Relaxed structures: MgGe2Br6

One point defect at a time was put into MgGe2Br6: Ge vacancy; Mg-on-Ge antisite; Br vacancy (site 2 of 3). The perfect cell has 36 atoms. Its lattice was held, and the atoms relaxed.

A neutral Ge vacancy in MgGe2Br6 (P-3m1), 36-atom cell, relaxed in rVV10:
35
Lattice="7.9748 0 0 -3.9874 6.9064 0 0 0 18.9618" pbc="T T T"
Ge 1.987 3.461 0.02
Ge -0.216 6.807 0.219
Br 0.234 2.388 1.517
Br 2.048 5.485 1.536
Br 3.835 2.384 1.658
Br -1.995 5.802 1.67
Br 0.006 0.01 4.78
Br 4.026 0.011 4.792
Br -1.973 3.445 4.785
Br 2.013 3.454 4.827
Mg -1.973 5.759 6.244
Mg 0.018 2.304 6.281
Mg 4.01 2.305 6.286
Mg 2.015 5.761 6.283
Br 2.012 1.141 7.753
Br 6.004 1.157 7.767
Br 0.009 4.614 7.754
Br 4.017 4.616 7.754
Br -2.002 5.773 10.928
Br -0.016 2.314 10.959
Br 4 2.308 10.964
Br 1.986 5.8 10.957
Ge 1.987 1.165 12.622
Ge -0.01 4.629 12.62
Ge 3.992 4.633 12.626
Ge 5.975 1.167 12.682
Br 3.972 0.017 14.339
Br -2.005 3.497 14.331
Br 1.985 3.468 14.269
Br 0.011 0.006 14.35
Br 6.021 1.175 17.366
Br 0.153 4.512 17.36
Br 1.954 1.395 17.495
Br 3.731 4.514 17.474
Ge 5.993 3.22 18.819

A neutral Mg-on-Ge antisite in MgGe2Br6 (P-3m1), 36-atom cell, relaxed in rVV10:
{"group": "P3m1", "cell": {"a": 7.975, "c": 18.962}, "sites": [["Br", "1a", 0, 0, 0.255], ["Br", "1a", 0, 0, 0.7529], ["Br", "1b", "1/3", "2/3", 0.4106], ["Br", "1b", "1/3", "2/3", 0.9142], ["Br", "1c", "2/3", "1/3", 0.0912], ["Br", "1c", "2/3", "1/3", 0.5758], ["Br", "3d", 0.0005, 0.5003, 0.2545], ["Br", "3d", 0.159, 0.3179, 0.0871], ["Br", "3d", 0.1669, 0.3338, 0.5762], ["Br", "3d", 0.318, 0.159, 0.9182], ["Br", "3d", 0.3337, 0.1668, 0.4104], ["Br", "3d", 0.5004, 0.0007, 0.7537], ["Ge", "1b", "1/3", "2/3", 0.6653], ["Ge", "3d", 0, 0.5, 0.0027], ["Ge", "3d", 0.3336, 0.1668, 0.6646], ["Mg", "1a", 0, 0, 0.0026], ["Mg", "1c", "2/3", "1/3", 0.3323], ["Mg", "3d", 0.1667, 0.3335, 0.3326]]}

A neutral Br vacancy (site 2 of 3) in MgGe2Br6 (P-3m1), 36-atom cell, spin-polarized, relaxed in rVV10:
{"group": "P3m1", "cell": {"a": 7.975, "c": 18.962}, "sites": [["Br", "1a", 0, 0, 0.0903], ["Br", "1a", 0, 0, 0.5891], ["Br", "1b", "1/3", "2/3", 0.2554], ["Br", "1c", "2/3", "1/3", 0.4115], ["Br", "1c", "2/3", "1/3", 0.914], ["Br", "3d", 0.0071, 0.5035, 0.5744], ["Br", "3d", 0.1663, 0.3325, 0.4112], ["Br", "3d", 0.1682, 0.3364, 0.9115], ["Br", "3d", 0.3337, 0.1669, 0.2554], ["Br", "3d", 0.3393, 0.1696, 0.7529], ["Br", "3d", 0.5009, 0.0018, 0.0895], ["Ge", "1b", "1/3", "2/3", 0.9992], ["Ge", "1c", "2/3", "1/3", 0.674], ["Ge", "3d", 0.1827, 0.3655, 0.6638], ["Ge", "3d", 0.3339, 0.167, 0.0016], ["Mg", "1a", 0, 0, 0.3331], ["Mg", "3d", 0.0001, 0.5, 0.3334]]}
